Relaxed structures: CsCl

Films of CsCl with (110) faces were cut to different thicknesses. Each has the bulk's composition, and bare surfaces. The in-plane lattice was held at the bulk's, and all atoms relaxed.

The (110) surface of CsCl (Pm-3m), 5.8 Å film, relaxed in PBEsol:
4
Lattice="4.0683 0 0 0 5.7535 0 0 0 15.8768" pbc="T T F"
Cs 0 2.877 6.548
Cl 2.034 0 6.579
Cs 0 0 9.329
Cl 2.034 2.877 9.297

The (110) surface of CsCl (Pm-3m), 8.6 Å film, relaxed in PBEsol:
6
Lattice="4.0683 0 0 0 5.7535 0 0 0 18.7536" pbc="T T F"
Cl 2.034 0 6.547
Cs 0 2.877 6.551
Cs 0 0 9.377
Cl 2.034 2.877 9.377
Cl 2.034 0 12.206
Cs 0 2.877 12.203

The (110) surface of CsCl (Pm-3m), 14.4 Å film, relaxed in PBEsol:
10
Lattice="4.0683 0 0 0 5.7535 0 0 0 24.5072" pbc="T T F"
Cs 0 2.877 6.549
Cl 2.034 0 6.554
Cs 0 0 9.371
Cl 2.034 2.877 9.36
Cl 2.034 0 12.254
Cs 0 2.877 12.254
Cs 0 0 15.136
Cl 2.034 2.877 15.147
Cl 2.034 0 17.953
Cs 0 2.877 17.958
